Ni5Cu7 (P3m1)

The starting structure is that of Cu (P6_3/mmc), with 5/12 of the Cu replaced by Ni in one ordered arrangement.

Our DFT code relaxed the cell in PBEsol, with our DFT code's soft PAW datasets, plane waves to 420 eV, Gaussian smearing of 0.1 eV. That geometry also served for r2SCAN (VASP) and MS-PBEl (VASP). A copy was also relaxed with the machine-learned potential SevenNet-0.

Computing times, on virtual CPUs of a shared AMD EPYC server
Method | k-points | One run
PBEsol (our DFT code) | 15×15×2 | 76 s on 4 CPUs
r2SCAN (VASP) | 15×15×2 | not given
MS-PBEl (VASP) | 15×15×2 | not given
HSE06 (our DFT code) | 14×14×2 | 6.3 min on 16 CPUs
SevenNet-0 | n/a | under 1 s on 1 CPU
One run is the wall time to compute the 12-atom cell from scratch, at fixed geometry with those k-points, plus any analysis of its bands, orbitals and charges, which differs between methods.

MS-PBEl is a meta-GGA “made simple”, meant for molecules on metals. The density of states is a broadened average over interpolated bands, and can be 20% or more from the value at the Fermi level itself. Bulk Ni5Cu7 was computed with parallel spins. At its relaxed geometry under PBEsol, the lower of two antiparallel starts ends within 15 meV per magnetic atom, so the true order is left open.

Formation energy (eV/atom): PBEsol gives 0.019, SevenNet-0 gives 0.027
Bulk modulus (GPa): SevenNet-0 gives 151
Density of states within 0.4 eV of E_F (states/eV per atom): PBEsol gives 0.92, r2SCAN gives 0.72, MS-PBEl gives 0.64

The hybrid HSE06 in our DFT code disagrees on the density of states within 0.4 eV of E_F, giving 0.27 states/eV per atom. Local-orbital PBEsol in the program CP2K has no result, as it didn't converge within the allowed steps.

At 0 K, SevenNet-0 finds no imaginary vibration at the zone centre.

Trigonal, P3m1 (No. 156), with a = 2.482 Å, c = 24.487 Å
Ni 1b (1/3, 2/3, 0.0822), 1b (1/3, 2/3, 0.4181), 1a (0, 0, 0.4987), 1a (0, 0, 0.8352), 1c (2/3, 1/3, 0.9157)
Cu 1a (0, 0, 0.9992), 1a (0, 0, 0.1651), 1c (2/3, 1/3, 0.2499), 1a (0, 0, 0.3348), 1c (2/3, 1/3, 0.5821), 1a (0, 0, 0.6670), 1b (1/3, 2/3, 0.7519)